Relaxed structures: GaAlAsSb

In GaAlAsSb, a fraction x of the Ga atoms was replaced by B. Every composition used one cell of 8 atoms with 2 of these sites, and the atoms and the lattice relaxed.

GaAlAsSb (Cm), relaxed in PBEsol:
{"group": "Cm", "cell": {"a": 13.815, "b": 4.174, "c": 7.233, "beta": 100.09}, "sites": [["Al", "2a", 0.0061, 0, 0.9837], ["Al", "2a", 0.4948, 0, 0.5139], ["As", "2a", 0.0601, 0, 0.6783], ["As", "2a", 0.3134, 0, 0.4446], ["Ga", "2a", 0.2419, 0, 0.7348], ["Ga", "2a", 0.2579, 0.5, 0.2671], ["Sb", "2a", 0.0647, 0.5, 0.1943], ["Sb", "2a", 0.3112, 0.5, 0.9332]]}
